Relaxed structures: CaAl2S4

Shear strain was applied to CaAl2S4 between [1-100] and [0001]. The strain is the decrease of the right angle between them, in hundredths of a radian. Only the atoms relaxed in the strained cells.

CaAl2S4 (R-3m), relaxed in HSE06+D3 (VASP):
{"group": "R-3m", "cell": {"a": 3.77, "c": 38.136}, "sites": [["Al", "6c", 0, 0, 0.2343], ["Ca", "3a", 0, 0, 0], ["S", "6c", 0, 0, 0.1227], ["S", "6c", 0, 0, 0.2906]]}

CaAl2S4 (R-3m), relaxed in PBEsol+D3(BJ) (SIESTA):
{"group": "R-3m", "cell": {"a": 3.734, "c": 36.876}, "sites": [["Al", "6c", 0, 0, 0.2314], ["Ca", "3a", 0, 0, 0], ["S", "6c", 0, 0, 0.1277], ["S", "6c", 0, 0, 0.2901]]}

CaAl2S4 (R-3m), +1.5% shear strain between [1-100] and [0001], relaxed in HSE06+D3 (VASP):
{"group": "C2/m", "cell": {"a": 6.53, "b": 3.77, "c": 12.868, "beta": 98.88}, "sites": [["Al", "4i", 0.2395, 0, 0.7031], ["Ca", "2a", 0, 0, 0], ["S", "4i", 0.1155, 0, 0.3681], ["S", "4i", 0.2061, 0.5, 0.1283]]}

CaAl2S4 (R-3m), +1.5% shear strain between [1-100] and [0001], relaxed in rVV10 (our DFT code):
{"group": "C2/m", "cell": {"a": 6.606, "b": 3.814, "c": 12.728, "beta": 99.1}, "sites": [["Al", "4i", 0.2361, 0, 0.6983], ["Ca", "2a", 0, 0, 0], ["S", "4i", 0.1196, 0, 0.3749], ["S", "4i", 0.2066, 0.5, 0.1293]]}

CaAl2S4 (R-3m), +1.5% shear strain between [1-100] and [0001], relaxed in r2SCAN+D3(BJ) (our DFT code):
{"group": "C2/m", "cell": {"a": 6.529, "b": 3.769, "c": 12.692, "beta": 99.01}, "sites": [["Al", "4i", 0.2365, 0, 0.6992], ["Ca", "2a", 0, 0, 0], ["S", "4i", 0.1189, 0, 0.3728], ["S", "4i", 0.2067, 0.5, 0.1296]]}

CaAl2S4 (R-3m), +1.5% shear strain between [1-100] and [0001], relaxed in vdW-DF3-opt2 (Quantum ESPRESSO):
{"group": "C2/m", "cell": {"a": 6.557, "b": 3.786, "c": 12.654, "beta": 99.09}, "sites": [["Al", "4i", 0.2347, 0, 0.6975], ["Ca", "2a", 0, 0, 0], ["S", "4i", 0.1214, 0, 0.3769], ["S", "4i", 0.2065, 0.5, 0.129]]}

CaAl2S4 (R-3m), +1.5% shear strain between [1-100] and [0001], relaxed in PBEsol+D3(BJ) (SIESTA):
{"group": "C2/m", "cell": {"a": 6.467, "b": 3.734, "c": 12.448, "beta": 99.11}, "sites": [["Al", "4i", 0.2308, 0, 0.6943], ["Ca", "2a", 0, 0, 0], ["S", "4i", 0.1261, 0, 0.3829], ["S", "4i", 0.2064, 0.5, 0.1297]]}

CaAl2S4 (R-3m), +3% shear strain between [1-100] and [0001], relaxed in HSE06+D3 (VASP):
{"group": "C2/m", "cell": {"a": 6.53, "b": 3.77, "c": 12.837, "beta": 98.04}, "sites": [["Al", "4i", 0.2443, 0, 0.7031], ["Ca", "2a", 0, 0, 0], ["S", "4i", 0.1087, 0, 0.368], ["S", "4i", 0.2028, 0.5, 0.1282]]}

CaAl2S4 (R-3m), +3% shear strain between [1-100] and [0001], relaxed in rVV10 (our DFT code):
{"group": "C2/m", "cell": {"a": 6.606, "b": 3.814, "c": 12.697, "beta": 98.26}, "sites": [["Al", "4i", 0.239, 0, 0.6983], ["Ca", "2a", 0, 0, 0], ["S", "4i", 0.1149, 0, 0.3748], ["S", "4i", 0.2035, 0.5, 0.1292]]}

CaAl2S4 (R-3m), +3% shear strain between [1-100] and [0001], relaxed in r2SCAN+D3(BJ) (our DFT code):
{"group": "C2/m", "cell": {"a": 6.529, "b": 3.769, "c": 12.661, "beta": 98.18}, "sites": [["Al", "4i", 0.2393, 0, 0.6992], ["Ca", "2a", 0, 0, 0], ["S", "4i", 0.1142, 0, 0.3727], ["S", "4i", 0.2035, 0.5, 0.1296]]}

CaAl2S4 (R-3m), +3% shear strain between [1-100] and [0001], relaxed in vdW-DF3-opt2 (Quantum ESPRESSO):
{"group": "C2/m", "cell": {"a": 6.558, "b": 3.786, "c": 12.623, "beta": 98.25}, "sites": [["Al", "4i", 0.2364, 0, 0.6976], ["Ca", "2a", 0, 0, 0], ["S", "4i", 0.1178, 0, 0.3768], ["S", "4i", 0.2033, 0.5, 0.129]]}

CaAl2S4 (R-3m), +3% shear strain between [1-100] and [0001], relaxed in PBEsol+D3(BJ) (SIESTA):
{"group": "C2/m", "cell": {"a": 6.468, "b": 3.734, "c": 12.417, "beta": 98.28}, "sites": [["Al", "4i", 0.2298, 0, 0.6944], ["Ca", "2a", 0, 0, 0], ["S", "4i", 0.125, 0, 0.3829], ["S", "4i", 0.2029, 0.5, 0.1298]]}

CaAl2S4 (R-3m), +4.5% shear strain between [1-100] and [0001], relaxed in HSE06+D3 (VASP):
{"group": "C2/m", "cell": {"a": 6.531, "b": 3.77, "c": 12.806, "beta": 97.2}, "sites": [["Al", "4i", 0.2484, 0, 0.7032], ["Ca", "2a", 0, 0, 0], ["S", "4i", 0.1027, 0, 0.3679], ["S", "4i", 0.1994, 0.5, 0.1282]]}

CaAl2S4 (R-3m), +4.5% shear strain between [1-100] and [0001], relaxed in rVV10 (our DFT code):
{"group": "C2/m", "cell": {"a": 6.607, "b": 3.814, "c": 12.666, "beta": 97.43}, "sites": [["Al", "4i", 0.2416, 0, 0.6984], ["Ca", "2a", 0, 0, 0], ["S", "4i", 0.1105, 0, 0.3746], ["S", "4i", 0.2004, 0.5, 0.1292]]}

CaAl2S4 (R-3m), +4.5% shear strain between [1-100] and [0001], relaxed in r2SCAN+D3(BJ) (our DFT code):
{"group": "C2/m", "cell": {"a": 6.53, "b": 3.769, "c": 12.63, "beta": 97.34}, "sites": [["Al", "4i", 0.2418, 0, 0.6993], ["Ca", "2a", 0, 0, 0], ["S", "4i", 0.1099, 0, 0.3726], ["S", "4i", 0.2003, 0.5, 0.1296]]}

CaAl2S4 (R-3m), +4.5% shear strain between [1-100] and [0001], relaxed in vdW-DF3-opt2 (Quantum ESPRESSO):
{"group": "C2/m", "cell": {"a": 6.559, "b": 3.786, "c": 12.592, "beta": 97.41}, "sites": [["Al", "4i", 0.2378, 0, 0.6978], ["Ca", "2a", 0, 0, 0], ["S", "4i", 0.1145, 0, 0.3767], ["S", "4i", 0.2001, 0.5, 0.1289]]}

CaAl2S4 (R-3m), +4.5% shear strain between [1-100] and [0001], relaxed in PBEsol+D3(BJ) (SIESTA):
{"group": "C2/m", "cell": {"a": 6.469, "b": 3.734, "c": 12.386, "beta": 97.44}, "sites": [["Al", "4i", 0.2281, 0, 0.6946], ["Ca", "2a", 0, 0, 0], ["S", "4i", 0.1245, 0, 0.3827], ["S", "4i", 0.1993, 0.5, 0.1298]]}
